Relaxed structures: RuPdGe2

Films of RuPdGe2 with (100) faces were cut to different thicknesses. Each has the bulk's composition, and bare surfaces. The in-plane lattice was held at the bulk's, and all atoms relaxed.

The (100) surface of RuPdGe2 (P21), 4.9 Å film, relaxed in PBE (GPAW):
8
Lattice="5.0018 0 0 0 4.9409 0 0 0 16.5908" pbc="T T F"
Ge 1.997 3.262 6.796
Pd 4.526 4.183 6.787
Ge 4.515 1.674 7.36
Ru 2.006 0.763 7.564
Ru 3.126 3.233 9.027
Ge 0.617 4.145 9.231
Ge 3.135 0.791 9.795
Pd 0.606 1.712 9.804

The (100) surface of RuPdGe2 (P21), 9.8 Å film, relaxed in PBE (GPAW):
16
Lattice="5.0018 0 0 0 4.9409 0 0 0 21.4798" pbc="T T F"
Pd 4.427 4.173 6.718
Ge 1.977 3.241 6.796
Ge 4.474 1.66 7.397
Ru 1.905 0.741 7.647
Ru 3.136 3.199 9.089
Ge 0.523 4.158 9.067
Ge 2.97 0.789 9.932
Pd 0.541 1.804 10.013
Ge 2.292 3.259 11.548
Pd 4.721 4.274 11.467
Ru 2.126 0.728 12.391
Ge 4.739 1.687 12.413
Ru 3.357 3.211 13.833
Ge 0.788 4.13 14.082
Ge 3.285 0.77 14.684
Pd 0.836 1.702 14.761

The (100) surface of RuPdGe2 (P21), 14.7 Å film, relaxed in PBE (GPAW):
24
Lattice="5.0018 0 0 0 4.9409 0 0 0 26.3688" pbc="T T F"
Pd 4.41 4.171 6.719
Ge 1.964 3.24 6.788
Ge 4.462 1.656 7.407
Ru 1.885 0.742 7.653
Ru 3.122 3.183 9.082
Ge 0.511 4.147 9.057
Ge 2.955 0.788 9.939
Pd 0.562 1.817 10.058
Pd 4.64 4.29 11.432
Ge 2.283 3.241 11.549
Ge 4.703 1.676 12.447
Ru 2.06 0.695 12.472
Ru 3.332 3.165 13.897
Ge 0.689 4.146 13.922
Ge 3.109 0.771 14.82
Pd 0.752 1.819 14.937
Pd 4.831 4.288 16.31
Ge 2.437 3.259 16.43
Ru 2.27 0.712 17.287
Ge 4.881 1.676 17.311
Ru 3.507 3.212 18.716
Ge 0.93 4.126 18.962
Ge 3.429 0.77 19.581
Pd 0.982 1.701 19.65
